HgCd2ZnO4 (P3m1)

HgCd2ZnO4 was built from MgCd2ZnO4 (P3m1; itself made from ZnO by substitution) by replacing Mg by Hg.

Method
We optimised the atoms and lattice with plane-wave PBEsol in our DFT code, keeping the symmetry. For comparison we relaxed it with the machine-learned potential MACE-MPA-0.

Computing times, on virtual CPUs of a shared Intel Xeon (Granite Rapids) server
Method | k-points | One run
PBEsol (our DFT code) | 14×14×4 | 74 s on 1 CPU
r2SCAN (VASP) | 14×14×4 | not given
MACE-MPA-0 | n/a | under 1 s on 1 CPU
One run is the wall time to compute the 8-atom cell from scratch, at fixed geometry with those k-points, plus any analysis of its bands, orbitals and charges, which differs between methods.

Structure
data_HgCd2ZnO4
_symmetry_space_group_name_H-M 'P3m1'
_symmetry_Int_Tables_number 156
_cell_length_a 3.467
_cell_length_b 3.467
_cell_length_c 11.703
_cell_angle_alpha 90
_cell_angle_beta 90
_cell_angle_gamma 120
loop_
_atom_site_label
_atom_site_fract_x
_atom_site_fract_y
_atom_site_fract_z
O1 0.3333 0.6667 0.4117
O2 0 0 0.2017
O3 0.3333 0.6667 0.9424
O4 0 0 0.6865
Hg1 0 0 0.4982
Zn1 0.3333 0.6667 0.2473
Cd1 0 0 0.0152
Cd2 0.3333 0.6667 0.7577

Zn has 4 O at 1.92 to 2.07 Å; Cd has 4 O at 2.16 to 2.18 Å; Hg has 4 O at 2.20 to 2.24 Å.

Properties
Formation energy (eV/atom): PBEsol gives −0.883, MACE-MPA-0 gives −0.999
Volume per atom (Å³): PBEsol gives 15.23, MACE-MPA-0 gives 16.17
Bulk modulus (GPa): MACE-MPA-0 gives 91

It has no band gap in PBEsol.

Stability
At 0 K, MACE-MPA-0 finds no imaginary vibration in a supercell of 32 atoms.